Relaxed structures: GaAlSb2

Films of GaAlSb2 with (11-20) faces were cut to different thicknesses. Each has the bulk's composition, and bare surfaces. Indices refer to the conventional cell of the ordered crystal (R3m). On the cubic axes of the simpler crystal in which Al and Ga aren't told apart, (11-20) is of the type {110}. The in-plane lattice was held at the bulk's, and all atoms relaxed.

The (11-20) surface of GaAlSb2 (R3m), 4.3 Å film, relaxed in LDA (VASP):
8
Lattice="7.4627 0.0001 0 -2.4906 7.0395 0 0 0 15.1557" pbc="T T F"
Sb 3.916 2.496 6.239
Sb -1.028 6.015 6.193
Ga 3.533 0.134 7.29
Al 6.011 3.674 7.343
Al 7.256 0.154 7.812
Ga 2.288 3.654 7.866
Sb 2.671 6.016 8.916
Sb 0.218 2.495 8.963

The (11-20) surface of GaAlSb2 (R3m), 6.5 Å film, relaxed in LDA (VASP):
12
Lattice="7.4627 0.0001 0 -2.4906 7.0395 0 0 0 17.3115" pbc="T T F"
Sb -1.258 6.193 6.221
Sb 3.666 2.657 6.252
Ga 3.534 0.143 6.972
Al 6.001 3.67 6.983
Sb 0.209 2.485 8.656
Ga 2.749 3.341 8.656
Sb 2.691 6.019 8.656
Al -2.191 6.826 8.656
Ga 3.534 0.143 10.34
Al 6.001 3.67 10.328
Sb 3.666 2.657 11.06
Sb -1.258 6.193 11.091

The (11-20) surface of GaAlSb2 (R3m), 8.6 Å film, relaxed in LDA (VASP):
16
Lattice="7.4627 0.0001 0 -2.4906 7.0395 0 0 0 19.4672" pbc="T T F"
Sb -1.253 6.184 6.167
Sb 3.668 2.661 6.251
Ga 3.476 0.174 7.038
Al 5.951 3.714 7.071
Al -2.321 6.918 8.495
Ga 2.629 3.426 8.562
Sb 0.145 2.535 8.741
Sb 2.618 6.066 8.711
Sb -1.101 6.055 10.726
Sb 3.863 2.546 10.756
Ga 1.383 6.946 10.906
Al -1.076 3.398 10.972
Al 7.197 0.194 12.396
Ga 2.231 3.694 12.429
Sb 2.422 6.181 13.217
Sb -0.008 2.664 13.3
